Cubic Cs2PoCl6 from first principles

This crystal was modelled from Cs2PoBr6 (Fm-3m) by replacing Br by Cl.

Our DFT code relaxed the cell in r2SCAN, with our DFT code's soft PAW datasets, plane waves to 600 eV, Gaussian smearing of 0.02 eV. That geometry also served for the hybrid HSE06 (our DFT code). A copy was also relaxed with PBEsol (our DFT code).

Computing times, on virtual CPUs of a shared AMD EPYC server
Method | k-points | One run
r2SCAN (our DFT code) | 4×4×4 | 24 s on 1 CPU
PBEsol (our DFT code) | 4×4×4 | 20 s on 1 CPU
r2SCAN+rVV10 (VASP) | 4×4×4 | not given
rMS-RPBEl (VASP) | 4×4×4 | not given
HISS (our DFT code) | 2×2×2 | 59 s on 1 CPU
HSE06 (our DFT code) | 2×2×2 | 50 s on 1 CPU
One run is the wall time to compute the 9-atom cell from scratch, at fixed geometry with those k-points, plus any analysis of its bands, orbitals and charges, which differs between methods.

Spin-orbit coupling splits the 6p bands of Po by 2 eV or more, so the gaps, masses and densities of states of a method without it are rough.

data_Cs2PoCl6
_symmetry_space_group_name_H-M 'Fm-3m'
_symmetry_Int_Tables_number 225
_cell_length_a 10.656
_cell_length_b 10.656
_cell_length_c 10.656
_cell_angle_alpha 90
_cell_angle_beta 90
_cell_angle_gamma 90
loop_
_atom_site_label
_atom_site_fract_x
_atom_site_fract_y
_atom_site_fract_z
Cl1 0 0 0.2452
Cs1 0.25 0.25 0.25
Po1 0 0 0

Band gap (eV): r2SCAN gives 3.63, HSE06 gives 4.14, PBEsol gives 3.20
Formation energy (eV/atom): r2SCAN gives −1.629, PBEsol gives −1.464
Volume per atom (Å³): r2SCAN gives 33.61, PBEsol gives 32.41
Mean static permittivity: r2SCAN gives 6.5, PBEsol gives 7.7
Bulk modulus (GPa): PBEsol gives 10

In r2SCAN the gap is indirect; the valence edge is mainly Cl p; the conduction edge is mainly Po p and Cl p. rMS-RPBEl in the program VASP disagrees on the volume per atom, giving 42.22 Å³. The machine-learned potential PET-MAD-S 1.6+D3(BJ) has no result, as it shrinks the cell's volume by over 3%, and such a cell with this element isn't given.

At 0 K, r2SCAN finds no imaginary vibration at the zone centre.